Relaxed structures: Ag3Cu

One point defect at a time was put into Ag3Cu: Cu vacancy; Ag vacancy (site 2 of 3); Cu interstitial. The perfect cell has 32 atoms. Its lattice was held, and the atoms relaxed.

A neutral Cu vacancy in Ag3Cu (P4/nmm), 32-atom cell, relaxed in r2SCAN:
{"group": "I4mm", "cell": {"a": 5.742, "c": 30.718}, "sites": [["Ag", "2a", 0, 0, 0.1466], ["Ag", "2a", 0, 0, 0.2836], ["Ag", "2a", 0, 0, 0.4251], ["Ag", "2a", 0, 0, 0.6469], ["Ag", "2a", 0, 0, 0.7845], ["Ag", "2a", 0, 0, 0.9179], ["Ag", "4b", 0, 0.5, 0.1463], ["Ag", "4b", 0, 0.5, 0.2839], ["Ag", "4b", 0, 0.5, 0.4222], ["Ag", "8c", 0.2473, 0.2473, 0.3527], ["Ag", "8c", 0.2477, 0.2477, 0.0776], ["Ag", "8c", 0.2497, 0.2497, 0.7153], ["Cu", "2a", 0, 0, 0.5188], ["Cu", "4b", 0, 0.5, 0.0226], ["Cu", "8c", 0.2283, 0.2283, 0.9804]]}

A neutral Cu vacancy in Ag3Cu (P4/nmm), 32-atom cell, relaxed in PBEsol:
{"group": "I4mm", "cell": {"a": 5.669, "c": 30.535}, "sites": [["Ag", "2a", 0, 0, 0.1472], ["Ag", "2a", 0, 0, 0.2834], ["Ag", "2a", 0, 0, 0.4245], ["Ag", "2a", 0, 0, 0.6473], ["Ag", "2a", 0, 0, 0.7843], ["Ag", "2a", 0, 0, 0.9172], ["Ag", "4b", 0, 0.5, 0.1468], ["Ag", "4b", 0, 0.5, 0.2838], ["Ag", "4b", 0, 0.5, 0.4213], ["Ag", "8c", 0.2474, 0.2474, 0.3522], ["Ag", "8c", 0.2477, 0.2477, 0.0784], ["Ag", "8c", 0.2496, 0.2496, 0.7155], ["Cu", "2a", 0, 0, 0.5196], ["Cu", "4b", 0, 0.5, 0.0232], ["Cu", "8c", 0.2295, 0.2295, 0.9798]]}

A neutral Ag vacancy (site 2 of 3) in Ag3Cu (P4/nmm), 32-atom cell, relaxed in r2SCAN:
{"group": "I4mm", "cell": {"a": 5.742, "c": 30.718}, "sites": [["Ag", "2a", 0, 0, 0.1492], ["Ag", "2a", 0, 0, 0.4187], ["Ag", "2a", 0, 0, 0.6485], ["Ag", "2a", 0, 0, 0.7839], ["Ag", "2a", 0, 0, 0.9196], ["Ag", "4b", 0, 0.5, 0.1493], ["Ag", "4b", 0, 0.5, 0.284], ["Ag", "4b", 0, 0.5, 0.4187], ["Ag", "8c", 0.2478, 0.2478, 0.2175], ["Ag", "8c", 0.2479, 0.2479, 0.3504], ["Ag", "8c", 0.2498, 0.2498, 0.0805], ["Cu", "2a", 0, 0, 0.0225], ["Cu", "2a", 0, 0, 0.5227], ["Cu", "4b", 0, 0.5, 0.0226], ["Cu", "8c", 0.2494, 0.2494, 0.477]]}

A neutral Ag vacancy (site 2 of 3) in Ag3Cu (P4/nmm), 32-atom cell, relaxed in PBEsol:
{"group": "I4mm", "cell": {"a": 5.669, "c": 30.535}, "sites": [["Ag", "2a", 0, 0, 0.1497], ["Ag", "2a", 0, 0, 0.418], ["Ag", "2a", 0, 0, 0.6491], ["Ag", "2a", 0, 0, 0.7838], ["Ag", "2a", 0, 0, 0.9187], ["Ag", "4b", 0, 0.5, 0.1498], ["Ag", "4b", 0, 0.5, 0.2838], ["Ag", "4b", 0, 0.5, 0.4179], ["Ag", "8c", 0.248, 0.248, 0.2176], ["Ag", "8c", 0.2481, 0.2481, 0.35], ["Ag", "8c", 0.2499, 0.2499, 0.0814], ["Cu", "2a", 0, 0, 0.0232], ["Cu", "2a", 0, 0, 0.5233], ["Cu", "4b", 0, 0.5, 0.0233], ["Cu", "8c", 0.2496, 0.2496, 0.4763]]}

A neutral Cu interstitial in Ag3Cu (P4/nmm), 32-atom cell, relaxed in r2SCAN:
33
Lattice="0 5.742 0 -5.742 0 0 2.871 2.871 15.359" pbc="T T T"
Cu -0.514 5.228 0.287
Cu -0.146 2.908 0.582
Cu -2.834 5.596 0.582
Cu -3.02 2.722 0.824
Cu -4.833 0.909 1.1
Ag -1.308 1.322 2.43
Ag -4.42 4.434 2.43
Ag -1.545 4.197 2.562
Ag -4.004 1.738 3.102
Ag 0.052 5.794 4.609
Ag 0.005 2.993 4.698
Ag -2.749 5.747 4.698
Ag -2.716 3.026 4.898
Ag -1.363 1.445 6.729
Ag -4.28 1.462 6.658
Ag -4.297 4.379 6.729
Ag -1.355 4.387 6.797
Ag -2.877 2.865 8.669
Ag 0.017 2.862 8.729
Ag -2.88 5.759 8.729
Ag 0.016 5.758 8.79
Ag -1.512 4.23 10.706
Ag 1.44 4.237 10.731
Ag -1.505 7.182 10.731
Ag 1.433 7.175 10.751
Ag -0.098 5.644 12.528
Ag -0.055 2.794 12.775
Ag -2.948 5.687 12.775
Ag -2.945 2.797 12.916
Cu -1.343 4.399 14.366
Cu 1.03 6.772 14.404
Cu 1.308 4.309 14.568
Cu -1.433 7.05 14.568

A neutral Cu interstitial in Ag3Cu (P4/nmm), 32-atom cell, relaxed in PBEsol:
33
Lattice="0 5.6691 0 -5.6691 0 0 2.8345 2.8345 15.2674" pbc="T T T"
Cu -0.487 5.182 0.295
Cu -0.167 2.874 0.591
Cu -2.795 5.502 0.591
Cu -2.965 2.704 0.816
Cu -4.751 0.918 1.124
Ag -1.285 1.307 2.438
Ag -4.362 4.384 2.438
Ag -1.518 4.151 2.567
Ag -3.938 1.731 3.101
Ag 0.059 5.728 4.593
Ag 0.01 2.958 4.681
Ag -2.711 5.68 4.681
Ag -2.677 2.992 4.885
Ag -4.224 1.445 6.626
Ag -1.345 1.428 6.694
Ag -4.242 4.324 6.694
Ag -1.337 4.332 6.761
Ag -2.843 2.827 8.619
Ag 0.015 2.824 8.675
Ag -2.845 5.684 8.675
Ag 0.014 5.683 8.732
Ag -1.495 4.174 10.632
Ag 1.413 4.181 10.658
Ag -1.488 7.082 10.658
Ag 1.407 7.076 10.679
Ag -0.105 5.565 12.456
Ag -0.069 2.756 12.671
Ag -2.913 5.6 12.671
Ag -2.92 2.749 12.816
Cu -1.355 4.314 14.28
Cu 1.042 6.711 14.286
Cu 1.277 4.247 14.451
Cu -1.422 6.946 14.451
